Crystal record: VFeCu (Imm2)

VFeCu was derived from VNiAg (Imm2; itself made from VNi2 by substitution) by replacing Ag by Cu, then replacing Ni by Fe.

Method
The geometry is from PBEsol (420 eV cutoff) under symmetry constraints. Values from the machine-learned potential MACE-MPA-0 follow a separate relaxation.

Computing times, on virtual CPUs of a shared Intel Xeon (Granite Rapids) server
Method | k-points | One run
PBEsol | 14×14×14 | 3.4 min on 2 CPUs
r2SCAN | 14×14×14 | 3.3 min on 2 CPUs
MACE-MPA-0 | n/a | under 1 s on 1 CPU
One run is the wall time to compute the 3-atom cell from scratch, at fixed geometry with those k-points, plus any analysis of its bands, orbitals and charges, which differs between methods.

A machine-learned potential finds that this structure, once disturbed, distorts and gains at least 8 meV per atom. The density of states is a broadened average over interpolated bands, and can be 20% or more from the value at the Fermi level itself. The Fermi velocity is from interpolated bands, which at times puts it 10 to 20% too low. Bulk VFeCu was computed with parallel spins. At its relaxed geometry under PBEsol, the lower of two antiparallel starts ends within 15 meV per magnetic atom, so the true order is left open.

Structure
Orthorhombic, Imm2 (No. 44), with a = 2.450 Å, b = 3.706 Å, c = 7.570 Å
V 2a (0, 0, 0.999)
Fe 2a (0, 0, 0.332)
Cu 2a (0, 0, 0.670)

Properties
Property | PBEsol | MACE-MPA-0
Formation energy (eV/atom) | 0.046 | 0.055
Spin moment per atom (μB) | 0.26 | n/a
Volume per atom (Å³) | 11.46 | 12.07
Density of states at E_F (states/eV per atom) | 0.94 | n/a
Mean Fermi velocity (10⁵ m/s) | 2.8 | n/a

It has no band gap in PBEsol, and the states at the Fermi level are mainly Fe d and V d.

Stability
At 0 K, MACE-MPA-0 finds it unstable against strain. In PBEsol it is unstable against its elements.